Relaxed structures: Zn3V2O8

In Zn3V2O8, one Zn atom in 6 (site 1 of 2) was replaced by Li, Al or Ga. All runs used one cell of 26 atoms, in which the atoms and the lattice relaxed.

Zn3V2O8 (Cmce), relaxed in PBE (VASP):
{"group": "Cmce", "cell": {"a": 6.173, "b": 11.706, "c": 8.347}, "sites": [["O", "8f", 0, 0.001, 0.7557], ["O", "8f", 0, 0.2499, 0.7253], ["O", "16g", 0.2255, 0.1177, 0.5014], ["V", "8f", 0, 0.1218, 0.6202], ["Zn", "4a", 0, 0, 0], ["Zn", "8e", 0.25, 0.137, 0.25]]}

Li substituting for Zn (site 1 of 2) in Zn3V2O8 (Cmce), 1 in 6, spin-polarized, relaxed in PBE (VASP):
26
Lattice="-6.1356 0 -0.0193 -3.0678 5.865 -0.0097 -0.0261 0 -8.3249" pbc="T T T"
O -4.464 1.373 -8.28
O -7.569 4.499 -8.326
O -4.757 4.474 -8.314
V -3.08 1.428 -7.328
O -3.081 2.936 -6.447
O -0.029 0.012 -6.301
Zn -7.689 4.277 -6.268
Zn -4.621 4.266 -6.258
O -3.078 0.012 -6.196
O -6.162 2.936 -6.069
V -6.163 1.428 -5.188
O -4.778 1.373 -4.236
O -1.424 1.369 -4.157
O -7.809 4.499 -4.21
O -4.486 4.474 -4.202
Zn -3.118 0.013 -4.131
V -3.087 4.42 -3.184
O -3.061 2.943 -2.324
Zn -1.54 1.606 -2.086
Li -4.608 1.707 -2.096
O -6.098 5.795 -2.127
O -3.118 5.795 -2.065
O -6.155 2.943 -1.867
V -6.129 4.42 -1.007
Zn -6.098 0.013 -0.061
O -1.657 1.369 -0.015

Al substituting for Zn (site 1 of 2) in Zn3V2O8 (Cmce), 1 in 6, spin-polarized, relaxed in PBE (VASP):
26
Lattice="-6.1099 0 0.0252 -3.0549 5.7826 0.0126 0.0342 0 -8.3404" pbc="T T T"
Zn -6.065 0.031 -8.289
O -1.609 1.399 -8.311
V -3.039 1.428 -7.381
O -3.061 2.9 -6.462
O -6.051 0.018 -6.242
O -3.063 0.018 -6.231
Zn -7.612 4.19 -6.224
Zn -4.557 4.261 -6.236
O -6.053 2.9 -6.011
V -6.075 1.428 -5.092
Zn -3.049 0.031 -4.184
O -1.394 1.399 -4.187
O -7.779 4.348 -4.08
O -4.436 4.464 -4.111
O -4.708 1.369 -3.982
V -3.053 4.338 -3.115
O -3.179 2.788 -2.234
O -3.152 0.061 -2.118
Al -4.574 1.491 -2.066
Zn -1.519 1.598 -2.079
O -5.996 0.061 -2.014
O -5.968 2.788 -1.899
V -6.095 4.338 -1.017
O -4.439 1.369 -0.151
O -7.479 4.348 -0.027
O -4.712 4.464 -0.022

Ga substituting for Zn (site 1 of 2) in Zn3V2O8 (Cmce), 1 in 6, spin-polarized, relaxed in PBE (VASP):
26
Lattice="-6.142 0 0.012 -3.071 5.8319 0.006 0.0163 0 -8.36" pbc="T T T"
Zn -6.13 0.015 -8.318
O -1.655 1.389 -8.34
V -3.066 1.433 -7.376
O -3.073 2.919 -6.475
O -6.113 0.014 -6.276
Zn -7.665 4.226 -6.255
Zn -4.594 4.264 -6.261
O -3.075 0.014 -6.246
O -6.116 2.919 -6.047
V -6.123 1.433 -5.146
Zn -3.059 0.015 -4.204
O -1.391 1.389 -4.194
O -4.726 1.386 -4.082
O -7.826 4.426 -4.132
O -4.464 4.476 -4.14
V -3.072 4.393 -3.15
O -3.133 2.856 -2.253
O -3.121 0.04 -2.137
Ga -4.602 1.538 -2.081
Zn -1.531 1.594 -2.087
O -6.084 0.04 -2.025
O -6.072 2.856 -1.909
V -6.133 4.393 -1.012
O -4.479 1.386 -0.08
O -7.521 4.426 -0.018
O -4.741 4.476 -0.022
